Relaxed structures: CrCS

Films of CrCS with (100) faces were cut to different thicknesses. Each has the bulk's composition, and bare surfaces. Indices refer to the conventional cell of the ordered crystal (Pmn21). The in-plane lattice was held at the bulk's, and all atoms relaxed.

CrCS (Pmn21), relaxed in LDA (CP2K):
{"group": "Pmn2_1", "cell": {"a": 2.871, "b": 5.162, "c": 4.25}, "sites": [["C", "2a", 0, 0.3214, 0.8234], ["Cr", "2a", 0, 0.6655, 0.0137], ["S", "2a", 0, 0.1439, 0.1628]]}

The (100) surface of CrCS (Pmn21), 4.3 Å film, relaxed in PBEsol (VASP) (doubtful: the cell's symmetry or starting geometry may have kept it from a lower structure):
9
Lattice="5.2224 0 0 0 4.2713 0 0 0 15.8888" pbc="T T F"
S 0.589 0.612 6.156
C 1.656 3.687 6.677
Cr 3.493 4.172 6.918
C 3.562 1.505 7.944
Cr 1.746 2.348 7.944
S 4.771 2.698 7.944
Cr 3.493 4.172 8.971
C 1.656 3.687 9.211
S 0.589 0.612 9.732

The (100) surface of CrCS (Pmn21), 4.3 Å film, relaxed in LDA (CP2K) (doubtful: the cell's symmetry or starting geometry may have kept it from a lower structure):
9
Lattice="5.1612 0 0 0 4.2492 0 0 0 15.8888" pbc="T T F"
S 0.584 0.616 6.176
C 1.637 3.66 6.688
Cr 3.452 4.152 6.932
C 3.519 1.498 7.944
Cr 1.722 2.33 7.944
S 4.717 2.685 7.944
Cr 3.452 4.152 8.957
C 1.637 3.66 9.201
S 0.584 0.616 9.712

The (100) surface of CrCS (Pmn21), 5.8 Å film, spin-polarized, relaxed in PBEsol (VASP) (doubtful: the cells may differ in a second way, such as a distortion that only some of them made, so their differences needn't come from the stated change):
12
Lattice="5.2224 0 0 0 4.2713 0 0 0 17.3333" pbc="T T F"
S 0.068 0.635 6.144
C 1.255 3.762 6.569
Cr 2.992 4.189 7.234
Cr 1.372 2.152 7.624
S 4.429 2.731 8.039
C 3.223 1.48 8.344
C 1.999 3.616 8.989
S 0.794 0.596 9.294
Cr 3.85 0.017 9.709
Cr 2.231 2.054 10.1
C 3.967 1.626 10.764
S 5.154 2.77 11.189

The (100) surface of CrCS (Pmn21), 5.8 Å film, spin-polarized, relaxed in LDA (CP2K) (doubtful: the cells may differ in a second way, such as a distortion that only some of them made, so their differences needn't come from the stated change):
12
Lattice="5.1612 0 0 0 4.2492 0 0 0 17.3333" pbc="T T F"
S 0.059 0.634 6.166
C 1.239 3.733 6.582
Cr 2.956 4.173 7.241
Cr 1.355 2.143 7.631
S 4.375 2.721 8.038
C 3.187 1.467 8.351
C 1.974 3.592 8.982
S 0.786 0.596 9.295
Cr 3.806 0.019 9.702
Cr 2.206 2.049 10.092
C 3.922 1.609 10.751
S 5.102 2.759 11.167

The (100) surface of CrCS (Pmn21), 7.2 Å film, relaxed in PBEsol (VASP) (doubtful: the cell's symmetry or starting geometry may have kept it from a lower structure):
15
Lattice="5.2224 0 0 0 4.2713 0 0 0 18.7777" pbc="T T F"
S 0.293 0.245 5.806
C 1.644 3.783 6.588
Cr 3.501 4.209 6.778
S 4.617 2.717 7.88
C 3.512 1.362 7.953
Cr 1.889 2.529 7.957
S 0.839 0.89 9.389
C 1.784 3.749 9.389
Cr 3.689 4.115 9.389
C 3.512 1.362 10.825
Cr 1.889 2.529 10.82
S 4.617 2.717 10.898
Cr 3.501 4.209 11.999
C 1.644 3.783 12.19
S 0.293 0.245 12.972

The (100) surface of CrCS (Pmn21), 7.2 Å film, relaxed in LDA (CP2K) (doubtful: the cell's symmetry or starting geometry may have kept it from a lower structure):
15
Lattice="5.1612 0 0 0 4.2492 0 0 0 18.7777" pbc="T T F"
S 0.285 0.258 5.83
C 1.625 3.757 6.608
Cr 3.458 4.19 6.802
S 4.56 2.701 7.885
C 3.464 1.347 7.972
Cr 1.861 2.513 7.971
S 0.838 0.887 9.389
C 1.782 3.728 9.389
Cr 3.662 4.096 9.389
C 3.464 1.347 10.806
Cr 1.861 2.513 10.807
S 4.56 2.701 10.893
Cr 3.458 4.19 11.976
C 1.625 3.757 12.17
S 0.285 0.258 12.947
